Crystal record: ErMn4Al8 (I4/mmm)

The starting structure is Materials Project mp-1104101.

VASP relaxed the atoms and the lattice in PBE, with PBE PAW potentials (Al, Mn_pv, Er_3), a 520 eV cutoff, Gaussian smearing of 0.1 eV and 5×3×3 k-points along the computed cell's own vectors. The spins are collinear and spin–orbit coupling is left out, so no moment has an orbital part. An atom's moment is the part within a sphere round it, so the atoms' moments needn't add up to the cell's. In a test, such moments on V to Ni lay typically 0.2 to 0.4 μB from measured ordered moments. In a test, a search of spin orders like the one below ended with antiparallel spins for three in four known antiferromagnets, and with parallel ones for seven in eight ferromagnets.

Computing times, on virtual CPUs of a shared server
Method | k-points | Work | Runs | Total CPU time
PBE (VASP) | 5×3×3 | 1 cell of 26 atoms, relaxed | 11 | 4.6 h
A total includes any relaxation, mostly from another method's geometry, and further runs for band edges, spin states, other properties or references, whose cells and meshes can differ.

The 4f electrons of Er are frozen in the core, as in Er³⁺, so no computed moment includes theirs. By Hund's rules the free ion has 9 μB, from spin and orbit together, and a crystal's field can lower that. The PBE formation energy is against the pure elements, each relaxed by the same method, and has no fitted corrections. In a test on known compounds, such values lay typically 0.05 eV per atom from measured enthalpies, and over 0.18 in one case of ten. It doesn't show whether the crystal is stable against other compounds.

The crystal is tetragonal (I4/mmm). Its 26-atom cell in fractional coordinates:
a, b, c = 5.021, 8.813, 8.813 Å; α, β, γ = 90°, 90°, 90°
Al 0 0.3393 0
Al 0 0.6607 0
Al 0 0 0.3393
Al 0 0 0.6607
Al 0 0.2807 0.5
Al 0.5 0.2193 0
Al 0.5 0 0.7807
Al 0 0.5 0.7193
Al 0.5 0.8393 0.5
Al 0.5 0.1607 0.5
Al 0.5 0.5 0.8393
Al 0.5 0.5 0.1607
Al 0.5 0.7807 0
Al 0 0.7193 0.5
Al 0 0.5 0.2807
Al 0.5 0 0.2193
Mn 0.75 0.25 0.75
Mn 0.25 0.25 0.75
Mn 0.25 0.75 0.75
Mn 0.25 0.25 0.25
Mn 0.25 0.75 0.25
Mn 0.75 0.75 0.25
Mn 0.75 0.25 0.25
Mn 0.75 0.75 0.75
Er 0 0 0
Er 0.5 0.5 0.5

Spin moments in μB, without the 4f electrons of Er, in the same order of atoms:
PBE: 0.00 0.00 0.00 0.00 0.00 0.00 0.00 0.00 0.00 0.00 0.00 0.00 0.00 0.00 0.00 0.00 1.77 −1.77 1.77 1.77 −1.77 1.77 −1.77 −1.77 0.00 0.00

Property | Method and value
Net spin moment of the 26-atom cell, without the 4f electrons of Er | PBE gives 0.00 μB
Formation energy | PBE gives −0.348 eV/atom
Volume | PBE gives 15.00 Å³ per atom

In PBE the state given has antiparallel spins that cancel, and no gap or one of under 0.1 eV. Its spins started with sizes of 4 μB on Mn. The cell was doubled to hold this order. The crystal was first relaxed from a start with parallel spins, and two other patterns of signs were then tried at that geometry. The lower lay 24 meV per atom of Mn below the first state, so it was relaxed in its turn and is the one given. The first had parallel spins, with a net moment of 15.72 μB for this cell. An order that wasn't tried may lie lower. The relaxation kept the symmetry of the atoms and their starting spins. Any distortions of under 0.02 Å were then averaged out.